Relaxed structures: AgCuAu2Sn2

Films of AgCuAu2Sn2 with (001) faces were cut to different thicknesses. Each has the bulk's composition, and bare surfaces. Indices refer to the conventional cell of the ordered crystal (Immm). On the tetragonal axes of the simpler crystal in which Cu and Ag aren't told apart, (001) is of the type {001}. The in-plane lattice was held at the bulk's, and all atoms relaxed.

AgCuAu2Sn2 (Immm), relaxed in r2SCAN (VASP):
{"group": "Immm", "cell": {"a": 4.033, "b": 4.221, "c": 13.551}, "sites": [["Ag", "2d", 0, 0.5, 0], ["Au", "4i", 0, 0, 0.1363], ["Cu", "2b", 0, 0.5, 0.5], ["Sn", "4i", 0, 0, 0.3386]]}

AgCuAu2Sn2 (Immm), relaxed in PBEsol (VASP):
{"group": "Immm", "cell": {"a": 3.973, "b": 4.185, "c": 13.518}, "sites": [["Ag", "2d", 0, 0.5, 0], ["Au", "4i", 0, 0, 0.135], ["Cu", "2b", 0, 0.5, 0.5], ["Sn", "4i", 0, 0, 0.3372]]}

AgCuAu2Sn2 (Immm), relaxed in rev-vdW-DF2 (CP2K) (doubtful: it relaxed to a cell whose proportions differ from the given one's by over 8%):
{"group": "Immm", "cell": {"a": 3.91, "b": 4.294, "c": 14.332}, "sites": [["Ag", "2d", 0, 0.5, 0], ["Au", "4i", 0, 0, 0.1296], ["Cu", "2b", 0, 0.5, 0.5], ["Sn", "4i", 0, 0, 0.3298]]}

The (001) surface of AgCuAu2Sn2 (Immm), 6.8 Å film, relaxed in r2SCAN (VASP):
6
Lattice="4.2208 0 0 0 4.0333 0 0 0 17.3999" pbc="T T F"
Sn 0 0 6.554
Au 2.11 2.017 6.82
Cu 2.11 0 8.7
Ag 0 2.017 8.7
Au 2.11 2.017 10.58
Sn 0 0 10.846

The (001) surface of AgCuAu2Sn2 (Immm), 6.8 Å film, relaxed in PBEsol (VASP):
6
Lattice="4.1857 0 0 0 3.9725 0 0 0 17.3999" pbc="T T F"
Sn 0 0 6.547
Au 2.093 1.986 6.828
Cu 2.093 0 8.7
Ag 0 1.986 8.7
Au 2.093 1.986 10.572
Sn 0 0 10.853

The (001) surface of AgCuAu2Sn2 (Immm), 6.8 Å film, relaxed in rev-vdW-DF2 (CP2K):
6
Lattice="4.2939 0 0 0 3.9102 0 0 0 17.3999" pbc="T T F"
Sn 0 0 6.246
Au 2.147 1.955 6.825
Cu 2.147 0 8.7
Ag 0 1.955 8.7
Au 2.147 1.955 10.575
Sn 0 0 11.154

The (001) surface of AgCuAu2Sn2 (Immm), 13.5 Å film, relaxed in r2SCAN (VASP):
12
Lattice="4.2208 0 0 0 4.0333 0 0 0 24.1583" pbc="T T F"
Sn 0 0 6.405
Au 2.11 2.017 6.835
Cu 2.11 0 8.661
Ag 0 2.017 8.675
Au 2.11 2.017 10.572
Sn 0 0 10.82
Sn 2.11 2.017 13.338
Au 0 0 13.586
Ag 2.11 0 15.483
Cu 0 2.017 15.498
Au 0 0 17.323
Sn 2.11 2.017 17.754

The (001) surface of AgCuAu2Sn2 (Immm), 13.5 Å film, relaxed in PBEsol (VASP):
12
Lattice="4.1857 0 0 0 3.9725 0 0 0 24.1583" pbc="T T F"
Sn 0 0 6.415
Au 2.093 1.986 6.853
Cu 2.093 0 8.668
Ag 0 1.986 8.684
Au 2.093 1.986 10.546
Sn 0 0 10.859
Sn 2.093 1.986 13.299
Au 0 0 13.612
Ag 2.093 0 15.474
Cu 0 1.986 15.491
Au 0 0 17.305
Sn 2.093 1.986 17.743

The (001) surface of AgCuAu2Sn2 (Immm), 13.5 Å film, relaxed in rev-vdW-DF2 (CP2K):
12
Lattice="4.2939 0 0 0 3.9102 0 0 0 24.1583" pbc="T T F"
Sn 0 0 5.916
Au 2.147 1.955 6.665
Cu 2.147 0 8.48
Ag 0 1.955 8.485
Au 2.147 1.955 10.385
Sn 0 0 10.904
Sn 2.147 1.955 13.254
Au 0 0 13.773
Ag 2.147 0 15.674
Cu 0 1.955 15.678
Au 0 0 17.494
Sn 2.147 1.955 18.242

The (001) surface of AgCuAu2Sn2 (Immm), 20.3 Å film, relaxed in r2SCAN (VASP):
18
Lattice="4.2208 0 0 0 4.0333 0 0 0 30.9167" pbc="T T F"
Sn 0 0 6.33
Au 2.11 2.017 6.802
Cu 2.11 0 8.617
Ag 0 2.017 8.632
Au 2.11 2.017 10.525
Sn 0 0 10.811
Sn 2.11 2.017 13.277
Au 0 0 13.59
Ag 2.11 0 15.458
Cu 0 2.017 15.458
Au 0 0 17.327
Sn 2.11 2.017 17.64
Sn 0 0 20.106
Au 2.11 2.017 20.391
Cu 2.11 0 22.299
Ag 0 2.017 22.284
Au 2.11 2.017 24.115
Sn 0 0 24.587

The (001) surface of AgCuAu2Sn2 (Immm), 20.3 Å film, relaxed in PBEsol (VASP):
18
Lattice="4.1857 0 0 0 3.9725 0 0 0 30.9167" pbc="T T F"
Sn 0 0 6.333
Au 2.093 1.986 6.825
Cu 2.093 0 8.63
Ag 0 1.986 8.644
Au 2.093 1.986 10.505
Sn 0 0 10.85
Sn 2.093 1.986 13.247
Au 0 0 13.618
Ag 2.093 0 15.458
Cu 0 1.986 15.458
Au 0 0 17.299
Sn 2.093 1.986 17.669
Sn 0 0 20.067
Au 2.093 1.986 20.412
Cu 2.093 0 22.287
Ag 0 1.986 22.273
Au 2.093 1.986 24.092
Sn 0 0 24.583

The (001) surface of AgCuAu2Sn2 (Immm), 20.3 Å film, relaxed in rev-vdW-DF2 (CP2K):
18
Lattice="4.2939 0 0 0 3.9102 0 0 0 30.9167" pbc="T T F"
Sn 0 0 5.713
Au 2.147 1.955 6.463
Cu 2.147 0 8.272
Ag 0 1.955 8.282
Au 2.147 1.955 10.18
Sn 0 0 10.701
Sn 2.147 1.955 13.029
Au 0 0 13.588
Ag 2.147 0 15.458
Cu 0 1.955 15.458
Au 0 0 17.329
Sn 2.147 1.955 17.888
Sn 0 0 20.215
Au 2.147 1.955 20.736
Cu 2.147 0 22.645
Ag 0 1.955 22.634
Au 2.147 1.955 24.454
Sn 0 0 25.204
